Relaxed structures: Ga2AlP3

One point defect at a time was put into Ga2AlP3: P-on-Ga antisite (site 1 of 2); Cu interstitial. The perfect cell has 24 atoms. Its lattice was held, and the atoms relaxed.

A neutral P-on-Ga antisite (site 1 of 2) in Ga2AlP3 (P3m1), 24-atom cell, relaxed in PBEsol (Quantum ESPRESSO):
{"group": "P3m1", "cell": {"a": 7.704, "c": 9.431}, "sites": [["Al", "1b", "1/3", "2/3", 0.664], ["Al", "3d", 0.3318, 0.1659, 0.6701], ["Ga", "1c", "2/3", "1/3", 0.3367], ["Ga", "3d", 0.166, 0.332, 0.3305], ["Ga", "3d", 0.5016, 0.0031, 0.9974], ["P", "1a", 0, 0, 0.0086], ["P", "1a", 0, 0, 0.7648], ["P", "1b", "1/3", "2/3", 0.412], ["P", "1c", "2/3", "1/3", 0.085], ["P", "3d", 0.0005, 0.5003, 0.7484], ["P", "3d", 0.1681, 0.3362, 0.0785], ["P", "3d", 0.3301, 0.1651, 0.4181]]}

A neutral Cu interstitial in Ga2AlP3 (P3m1), 24-atom cell, spin-polarized, relaxed in PBEsol (Quantum ESPRESSO):
{"group": "P3m1", "cell": {"a": 7.704, "c": 9.431}, "sites": [["Al", "1a", 0, 0, 0.6675], ["Al", "3d", 0.0019, 0.5009, 0.6692], ["Cu", "1c", "2/3", "1/3", 0.5066], ["Ga", "1b", "1/3", "2/3", 0.325], ["Ga", "1c", "2/3", "1/3", 0.0097], ["Ga", "3d", 0.1665, 0.333, 0.9985], ["Ga", "3d", 0.3281, 0.1641, 0.3303], ["P", "1a", 0, 0, 0.4185], ["P", "1b", "1/3", "2/3", 0.0769], ["P", "1c", "2/3", "1/3", 0.7576], ["P", "3d", 0.0016, 0.5008, 0.4158], ["P", "3d", 0.1661, 0.3322, 0.7495], ["P", "3d", 0.3305, 0.1652, 0.0828]]}
